Relaxed structures: SrCaPtAu

In SrCaPtAu, a fraction x of the Au atoms was replaced by Ag. Every composition used one cell of 12 atoms with 3 of these sites, and the atoms and the lattice relaxed.

SrCaPtAu (C2), relaxed in r2SCAN (our DFT code):
{"group": "C2", "cell": {"a": 4.117, "b": 11.113, "c": 4.522, "beta": 90.02}, "sites": [["Au", "2b", 0, 0.4308, 0.5], ["Ca", "2b", 0, 0.7194, 0.5], ["Pt", "2a", 0, 0.2777, 0], ["Sr", "2a", 0, 0.0002, 0]]}

SrCaPtAu (C2), relaxed in PBEsol (our DFT code):
{"group": "C2", "cell": {"a": 4.057, "b": 10.999, "c": 4.495, "beta": 90.01}, "sites": [["Au", "2b", 0, 0.4299, 0.5], ["Ca", "2b", 0, 0.7189, 0.5], ["Pt", "2a", 0, 0.2788, 0], ["Sr", "2a", 0, 0.0006, 0]]}

SrCaPtAu (C2), relaxed in optPBE-vdW (VASP):
{"group": "C2", "cell": {"a": 4.107, "b": 11.214, "c": 4.592, "beta": 90.01}, "sites": [["Au", "2b", 0, 0.4348, 0.5], ["Ca", "2b", 0, 0.7202, 0.5], ["Pt", "2a", 0, 0.2743, 0], ["Sr", "2a", 0, 0.999, 0]]}

SrCaPtAu (C2), relaxed in r2SCAN+D3(BJ) (our DFT code):
{"group": "C2", "cell": {"a": 4.072, "b": 11.041, "c": 4.497, "beta": 90.02}, "sites": [["Au", "2b", 0, 0.5682, 0.5], ["Ca", "2b", 0, 0.2812, 0.5], ["Pt", "2a", 0, 0.723, 0], ["Sr", "2a", 0, 0.9994, 0]]}

SrCaPtAu (C2), relaxed in HSE06 (our DFT code):
{"group": "C2", "cell": {"a": 4.134, "b": 11.161, "c": 4.566, "beta": 90.04}, "sites": [["Au", "2b", 0, 0.4298, 0.5], ["Ca", "2b", 0, 0.7195, 0.5], ["Pt", "2a", 0, 0.2788, 0], ["Sr", "2a", 0, 0.0001, 0]]}

SrCaPtAu (started in C2), relaxed in AM05 (SIESTA):
{"group": "Amm2", "cell": {"a": 4.505, "b": 4.039, "c": 11.04}, "sites": [["Au", "2b", 0.5, 0, 0.4308], ["Ca", "2b", 0.5, 0, 0.7181], ["Pt", "2a", 0, 0, 0.2782], ["Sr", "2a", 0, 0, 0.0011]]}

Sr3Ca3Pt3AgAu2 (C2), relaxed in PBEsol (our DFT code):
{"group": "C2", "cell": {"a": 9.881, "b": 11.032, "c": 6.064, "beta": 113.61}, "sites": [["Ag", "2b", 0, 0.5917, 0.5], ["Au", "4c", 0.1688, 0.0969, 0.8371], ["Ca", "2b", 0, 0.8899, 0.5], ["Ca", "4c", 0.1687, 0.3841, 0.8367], ["Pt", "2a", 0, 0.9456, 0], ["Pt", "4c", 0.1668, 0.4463, 0.3344], ["Sr", "2a", 0, 0.6674, 0], ["Sr", "4c", 0.164, 0.1678, 0.3336]]}

Sr3Ca3Pt3AgAu2 (C2), relaxed in optPBE-vdW (VASP):
{"group": "C2", "cell": {"a": 10.075, "b": 11.246, "c": 6.169, "beta": 114.01}, "sites": [["Ag", "2b", 0, 0.5961, 0.5], ["Au", "4c", 0.1686, 0.1017, 0.8367], ["Ca", "2b", 0, 0.8908, 0.5], ["Ca", "4c", 0.169, 0.3854, 0.8376], ["Pt", "2a", 0, 0.9408, 0], ["Pt", "4c", 0.1662, 0.4421, 0.3353], ["Sr", "2a", 0, 0.6658, 0], ["Sr", "4c", 0.1641, 0.1663, 0.3335]]}

Sr3Ca3Pt3AgAu2 (C2), relaxed in r2SCAN+D3(BJ) (our DFT code):
{"group": "C2", "cell": {"a": 9.886, "b": 11.079, "c": 6.077, "beta": 113.41}, "sites": [["Ag", "2b", 0, 0.5931, 0.5], ["Au", "4c", 0.1688, 0.0986, 0.8369], ["Ca", "2b", 0, 0.8898, 0.5], ["Ca", "4c", 0.1688, 0.3841, 0.8371], ["Pt", "2a", 0, 0.9438, 0], ["Pt", "4c", 0.1665, 0.4446, 0.3346], ["Sr", "2a", 0, 0.6674, 0], ["Sr", "4c", 0.1642, 0.1679, 0.3337]]}

Sr3Ca3Pt3AgAu2 (C2), relaxed in HSE06 (our DFT code):
{"group": "C2", "cell": {"a": 10.053, "b": 11.205, "c": 6.171, "beta": 113.47}, "sites": [["Ag", "2b", 0, 0.591, 0.5], ["Au", "4c", 0.1689, 0.097, 0.8371], ["Ca", "2b", 0, 0.8909, 0.5], ["Ca", "4c", 0.1695, 0.3846, 0.8377], ["Pt", "2a", 0, 0.9457, 0], ["Pt", "4c", 0.1672, 0.4463, 0.334], ["Sr", "2a", 0, 0.6667, 0], ["Sr", "4c", 0.1636, 0.1673, 0.3334]]}

Sr3Ca3Pt3AgAu2 (C2), relaxed in AM05 (SIESTA):
{"group": "C2", "cell": {"a": 9.887, "b": 11.066, "c": 6.059, "beta": 113.9}, "sites": [["Ag", "2b", 0, 0.5921, 0.5], ["Au", "4c", 0.1692, 0.0976, 0.8377], ["Ca", "2b", 0, 0.8888, 0.5], ["Ca", "4c", 0.1691, 0.3833, 0.8373], ["Pt", "2a", 0, 0.9449, 0], ["Pt", "4c", 0.1668, 0.4462, 0.3352], ["Sr", "2a", 0, 0.6679, 0], ["Sr", "4c", 0.1638, 0.1684, 0.334]]}

Sr3Ca3Pt3Ag2Au (C2), relaxed in PBEsol (our DFT code):
{"group": "C2", "cell": {"a": 9.9, "b": 11.06, "c": 6.076, "beta": 113.57}, "sites": [["Ag", "4c", 0.1642, 0.7587, 0.3288], ["Au", "2a", 0, 0.2639, 0], ["Ca", "2a", 0, 0.5492, 0], ["Ca", "4c", 0.1647, 0.0551, 0.3301], ["Pt", "2b", 0, 0.6138, 0.5], ["Pt", "4c", 0.1667, 0.113, 0.8323], ["Sr", "2b", 0, 0.3349, 0.5], ["Sr", "4c", 0.1694, 0.8345, 0.8327]]}

SrCaPtAg (C2), relaxed in r2SCAN (our DFT code):
{"group": "C2", "cell": {"a": 4.157, "b": 11.224, "c": 4.54, "beta": 90.04}, "sites": [["Ag", "2b", 0, 0.4258, 0.5], ["Ca", "2b", 0, 0.7208, 0.5], ["Pt", "2a", 0, 0.2799, 0], ["Sr", "2a", 0, 0.0017, 0]]}

SrCaPtAg (C2), relaxed in PBEsol (our DFT code):
{"group": "C2", "cell": {"a": 4.087, "b": 11.081, "c": 4.518, "beta": 90.04}, "sites": [["Ag", "2b", 0, 0.4257, 0.5], ["Ca", "2b", 0, 0.7202, 0.5], ["Pt", "2a", 0, 0.2806, 0], ["Sr", "2a", 0, 0.0017, 0]]}

SrCaPtAg (C2), relaxed in optPBE-vdW (VASP):
{"group": "C2", "cell": {"a": 4.146, "b": 11.301, "c": 4.602, "beta": 90.04}, "sites": [["Ag", "2b", 0, 0.4299, 0.5], ["Ca", "2b", 0, 0.721, 0.5], ["Pt", "2a", 0, 0.2767, 0], ["Sr", "2a", 0, 0.0006, 0]]}

SrCaPtAg (C2), relaxed in r2SCAN+D3(BJ) (our DFT code):
{"group": "C2", "cell": {"a": 4.106, "b": 11.142, "c": 4.514, "beta": 90.02}, "sites": [["Ag", "2b", 0, 0.427, 0.5], ["Ca", "2b", 0, 0.7201, 0.5], ["Pt", "2a", 0, 0.2792, 0], ["Sr", "2a", 0, 0.002, 0]]}

SrCaPtAg (C2), relaxed in HSE06 (our DFT code):
{"group": "C2", "cell": {"a": 4.173, "b": 11.275, "c": 4.602, "beta": 90.08}, "sites": [["Ag", "2b", 0, 0.4254, 0.5], ["Ca", "2b", 0, 0.7208, 0.5], ["Pt", "2a", 0, 0.2807, 0], ["Sr", "2a", 0, 0.0013, 0]]}

SrCaPtAg (C2), relaxed in AM05 (SIESTA):
{"group": "C2", "cell": {"a": 4.084, "b": 11.092, "c": 4.517, "beta": 90.04}, "sites": [["Ag", "2b", 0, 0.426, 0.5], ["Ca", "2b", 0, 0.7191, 0.5], ["Pt", "2a", 0, 0.2807, 0], ["Sr", "2a", 0, 0.0024, 0]]}
